Relaxed structures: TlCdSbCl6

Films of TlCdSbCl6 with (11-20) faces were cut to different thicknesses. Each has the bulk's composition, and bare surfaces. Indices refer to the conventional cell of the ordered crystal (P312). The in-plane lattice was held at the bulk's, and all atoms relaxed.

TlCdSbCl6 (P312), relaxed in HSE06 (VASP):
{"group": "P312", "cell": {"a": 6.917, "c": 7.083}, "sites": [["Cd", "1d", "1/3", "2/3", 0.5], ["Cl", "6l", 0.0008, 0.3708, 0.2872], ["Sb", "1f", "2/3", "1/3", 0.5], ["Tl", "1a", 0, 0, 0]]}

The (11-20) surface of TlCdSbCl6 (P312), 3.4 Å film, relaxed in r2SCAN (VASP):
9
Lattice="6.911 0 0 0 11.9305 0 0 0 15.5533" pbc="T T F"
Cl 4.398 0.213 6.155
Cl 1.724 3.289 6.65
Cl 1.812 8.622 6.94
Cd 3.456 1.993 7.777
Tl 0 5.306 7.777
Sb 3.456 10.209 7.777
Cl 5.099 8.622 8.613
Cl 5.187 3.289 8.903
Cl 2.513 0.213 9.398

The (11-20) surface of TlCdSbCl6 (P312), 3.4 Å film, relaxed in PBEsol (VASP):
9
Lattice="6.8382 0 0 0 11.8347 0 0 0 15.5533" pbc="T T F"
Cl 4.332 0.212 6.158
Cl 1.709 3.273 6.647
Cl 1.76 8.547 6.955
Cd 3.419 1.98 7.777
Tl 0 5.251 7.777
Sb 3.419 10.127 7.777
Cl 5.079 8.547 8.599
Cl 5.129 3.273 8.907
Cl 2.506 0.212 9.395

The (11-20) surface of TlCdSbCl6 (P312), 3.4 Å film, relaxed in HSE06 (VASP):
9
Lattice="7.0785 0 0 0 11.9861 0 0 0 15.5533" pbc="T T F"
Cl 4.492 0.219 6.161
Cl 1.807 3.293 6.65
Cl 1.929 8.7 6.905
Cd 3.539 2 7.777
Tl 0 5.247 7.777
Sb 3.539 10.28 7.777
Cl 5.149 8.7 8.649
Cl 5.272 3.293 8.903
Cl 2.587 0.219 9.393

The (11-20) surface of TlCdSbCl6 (P312), 6.8 Å film, relaxed in r2SCAN (VASP):
18
Lattice="6.911 0 0 0 11.9305 0 0 0 18.9695" pbc="T T F"
Cl 1.412 3.529 6.489
Cl 1.298 11.503 7.203
Cl 1.881 8.037 7.362
Sb 3.279 9.975 7.649
Cl 4.631 0.688 7.908
Cd 2.484 1.907 7.911
Tl 0.505 5.392 8.683
Cl 5.339 8.353 8.726
Cl 4.109 4.302 8.98
Cl 2.802 10.267 9.989
Cl 1.572 2.388 10.243
Tl 6.406 11.358 10.287
Cl 2.28 6.653 11.062
Cd 4.427 7.872 11.058
Sb 3.632 4.01 11.321
Cl 5.03 2.072 11.608
Cl 5.613 5.538 11.766
Cl 5.499 9.494 12.48

The (11-20) surface of TlCdSbCl6 (P312), 6.8 Å film, relaxed in PBEsol (VASP):
18
Lattice="6.8382 0 0 0 11.8347 0 0 0 18.9695" pbc="T T F"
Cl 1.446 3.528 6.5
Cl 1.774 7.952 7.339
Cl 1.189 11.46 7.283
Sb 3.177 9.898 7.7
Cd 2.427 1.883 7.933
Cl 4.533 0.607 7.952
Tl 0.549 5.358 8.657
Cl 5.25 8.362 8.712
Cl 4.174 4.209 8.927
Cl 2.664 10.126 10.042
Cl 1.588 2.444 10.257
Tl 6.289 11.276 10.313
Cl 2.305 6.524 11.017
Cd 4.411 7.8 11.036
Sb 3.661 3.981 11.27
Cl 5.064 2.034 11.631
Cl 5.649 5.542 11.687
Cl 5.392 9.446 12.47

The (11-20) surface of TlCdSbCl6 (P312), 10.2 Å film, relaxed in r2SCAN (VASP):
27
Lattice="6.911 0 0 0 11.9305 0 0 0 22.3857" pbc="T T F"
Cl 2.296 3.375 6.013
Cl 1.894 8.134 6.866
Cl 1.656 11.707 6.97
Tl 0.551 5.143 7.623
Sb 3.273 9.933 7.725
Cd 3.042 1.988 7.857
Cl 4.618 4.073 8.839
Cl 4.636 0.363 8.86
Cl 4.912 8.219 9.157
Cl 1.378 2.611 9.741
Cl 2.033 9.906 9.833
Cl 1.922 5.924 10.441
Tl 0 0.298 11.193
Sb 3.456 4.056 11.193
Cd 3.456 7.991 11.193
Cl 4.989 5.924 11.945
Cl 5.533 2.611 12.645
Cl 4.878 9.906 12.553
Cl 1.999 8.219 13.228
Cl 2.275 0.363 13.525
Cl 2.293 4.073 13.546
Cd 3.869 1.988 14.528
Sb 3.638 9.933 14.66
Tl 6.36 5.143 14.763
Cl 5.255 11.707 15.416
Cl 5.017 8.134 15.52
Cl 4.615 3.375 16.372

The (11-20) surface of TlCdSbCl6 (P312), 10.2 Å film, relaxed in PBEsol (VASP):
27
Lattice="6.8382 0 0 0 11.8347 0 0 0 22.3857" pbc="T T F"
Cl 2.371 3.486 6.208
Cl 1.885 8.08 6.841
Cl 1.809 11.683 6.918
Tl 0.551 5.289 7.596
Sb 3.345 9.845 7.723
Cd 3.162 1.962 7.909
Cl 4.779 0.246 8.731
Cl 4.811 3.864 8.966
Cl 4.92 8.164 9.204
Cl 2.069 9.877 9.813
Cl 1.588 2.426 9.901
Cl 1.916 5.938 10.295
Tl 0 0.191 11.193
Sb 3.419 4.021 11.193
Cd 3.419 7.919 11.193
Cl 4.922 5.938 12.091
Cl 5.251 2.426 12.485
Cl 4.769 9.877 12.573
Cl 1.918 8.164 13.182
Cl 2.027 3.864 13.419
Cl 2.06 0.246 13.655
Cd 3.676 1.962 14.477
Sb 3.493 9.845 14.662
Tl 6.287 5.289 14.789
Cl 4.953 8.08 15.545
Cl 5.029 11.683 15.468
Cl 4.467 3.486 16.177

The (11-20) surface of TlCdSbCl6 (P312), 10.2 Å film, relaxed in HSE06 (VASP):
27
Lattice="7.0785 0 0 0 11.9861 0 0 0 22.3857" pbc="T T F"
Cl 2.389 3.403 6.004
Cl 1.945 8.199 6.778
Cl 1.814 11.743 6.805
Tl 0.571 5.143 7.569
Sb 3.325 9.982 7.648
Cd 3.204 2.026 7.822
Cl 4.79 0.34 8.683
Cl 4.765 4.071 8.87
Cl 4.977 8.277 9.204
Cl 1.525 2.563 9.713
Cl 2.086 10.003 9.734
Cl 2.03 5.92 10.409
Tl 0 0.339 11.193
Sb 3.539 4.086 11.193
Cd 3.539 8.054 11.193
Cl 5.048 5.92 11.977
Cl 5.553 2.563 12.673
Cl 4.993 10.003 12.652
Cl 2.101 8.277 13.182
Cl 2.314 4.071 13.516
Cl 2.289 0.34 13.703
Cd 3.875 2.026 14.564
Sb 3.753 9.982 14.738
Tl 6.508 5.143 14.817
Cl 5.134 8.199 15.608
Cl 5.265 11.743 15.581
Cl 4.69 3.403 16.382

The (11-20) surface of TlCdSbCl6 (P312), 13.7 Å film, relaxed in r2SCAN (VASP):
36
Lattice="6.911 0 0 0 11.9305 0 0 0 25.8019" pbc="T T F"
Cl 2.722 3.83 6.648
Cl 1.705 8.298 6.713
Cl 1.907 11.856 6.828
Sb 3.383 9.898 7.449
Tl 0.448 5.537 7.754
Cd 3.369 1.912 7.952
Cl 5.168 0.206 8.147
Cl 5.06 8.011 8.702
Cl 5.271 3.553 9.559
Cl 2.428 10.031 9.668
Cl 2.171 2.002 10.211
Cl 2.185 6.056 10.167
Cd 3.858 7.906 10.939
Tl 6.526 0.302 10.952
Sb 3.612 3.985 11.423
Cl 5.14 9.713 12.238
Cl 5.101 5.959 12.266
Cl 4.932 2.355 12.898
Cl 1.979 8.32 12.904
Cl 1.81 11.924 13.536
Cl 1.771 3.747 13.564
Sb 3.299 9.95 14.379
Cd 3.053 1.941 14.863
Tl 0.385 6.267 14.85
Cl 4.726 0.091 15.635
Cl 4.741 7.967 15.59
Cl 4.483 4.066 16.134
Cl 1.64 9.518 16.242
Cl 1.851 2.046 17.1
Cl 1.743 6.171 17.654
Cd 3.542 7.878 17.85
Tl 6.463 11.502 18.048
Sb 3.528 3.933 18.353
Cl 5.004 5.89 18.974
Cl 5.206 2.333 19.089
Cl 4.189 9.796 19.153

The (11-20) surface of TlCdSbCl6 (P312), 13.7 Å film, relaxed in PBEsol (VASP):
36
Lattice="6.8382 0 0 0 11.8347 0 0 0 25.8019" pbc="T T F"
Cl 2.666 3.765 6.693
Cl 1.71 8.17 6.748
Cl 1.881 11.766 6.895
Sb 3.366 9.802 7.525
Tl 0.492 5.478 7.794
Cd 3.329 1.878 8.014
Cl 5.093 0.145 8.238
Cl 5.025 7.988 8.785
Cl 5.26 3.468 9.524
Cl 2.351 9.915 9.724
Cl 2.201 5.958 10.191
Cl 2.147 2.013 10.269
Tl 6.444 0.368 10.999
Cd 3.804 7.881 10.995
Sb 3.605 3.973 11.416
Cl 5.098 5.97 12.244
Cl 5.03 9.732 12.297
Cl 4.926 2.324 12.937
Cl 1.912 8.241 12.865
Cl 1.808 3.815 13.505
Cl 1.74 0.053 13.558
Sb 3.233 9.89 14.386
Cd 3.034 1.963 14.807
Tl 0.394 6.286 14.802
Cl 4.692 7.931 15.533
Cl 4.638 0.041 15.61
Cl 4.487 3.997 16.078
Cl 1.578 9.385 16.278
Cl 1.813 2.071 17.017
Cl 1.746 6.062 17.564
Cd 3.51 7.796 17.788
Tl 6.346 11.395 18.008
Sb 3.472 3.884 18.276
Cl 4.958 5.848 18.907
Cl 5.129 2.252 19.054
Cl 4.172 9.683 19.109
